Relaxed structures: SrLiTeF

In SrLiTeF, a fraction x of the Li atoms was replaced by Ag. Every composition used one cell of 16 atoms with 4 of these sites, and the atoms and the lattice relaxed.

SrLiTeF (P4/nmm), relaxed in HSE06 (VASP):
{"group": "P4/nmm", "origin": 2, "cell": {"a": 4.309, "c": 9.537}, "sites": [["F", "2b", 0.25, 0.75, 0.5], ["Li", "2a", 0.25, 0.75, 0], ["Sr", "2c", 0.25, 0.25, 0.6382], ["Te", "2c", 0.25, 0.25, 0.1801]]}

Sr4Li3AgTe4F4 (I-42m), relaxed in PBEsol (Quantum ESPRESSO):
{"group": "I-42m", "cell": {"a": 6.047, "c": 18.817}, "sites": [["Ag", "2a", 0, 0, 0], ["F", "4d", 0, 0.5, 0.25], ["F", "4e", 0, 0, 0.2507], ["Li", "2b", 0, 0, 0.5], ["Li", "4c", 0, 0.5, 0], ["Sr", "8i", 0.2466, 0.2466, 0.8187], ["Te", "8i", 0.2438, 0.2438, 0.5936]]}

Sr2LiAgTe2F2 (P-4m2), relaxed in HSE06 (VASP):
{"group": "P-4m2", "cell": {"a": 4.336, "c": 9.611}, "sites": [["Ag", "1a", 0, 0, 0], ["F", "1c", 0.5, 0.5, 0.5], ["F", "1d", 0, 0, 0.5], ["Li", "1b", 0.5, 0.5, 0], ["Sr", "2g", 0, 0.5, 0.3635], ["Te", "2g", 0, 0.5, 0.8107]]}

Sr4LiAg3Te4F4 (I-42m), relaxed in PBEsol (Quantum ESPRESSO) (doubtful: two programs disagree under PBEsol):
{"group": "I-42m", "cell": {"a": 6.068, "c": 18.887}, "sites": [["Ag", "2a", 0, 0, 0], ["Ag", "4c", 0, 0.5, 0], ["F", "4d", 0, 0.5, 0.25], ["F", "4e", 0, 0, 0.2506], ["Li", "2b", 0, 0, 0.5], ["Sr", "8i", 0.2465, 0.2465, 0.1815], ["Te", "8i", 0.244, 0.244, 0.4025]]}

Sr4LiAg3Te4F4 (I-42m), relaxed in r2SCAN (VASP) (doubtful: two programs disagree under PBEsol):
{"group": "I-42m", "cell": {"a": 6.137, "c": 19.198}, "sites": [["Ag", "2a", 0, 0, 0], ["Ag", "4c", 0, 0.5, 0], ["F", "4d", 0, 0.5, 0.25], ["F", "4e", 0, 0, 0.2504], ["Li", "2b", 0, 0, 0.5], ["Sr", "8i", 0.2471, 0.2471, 0.1823], ["Te", "8i", 0.2439, 0.2439, 0.4029]]}
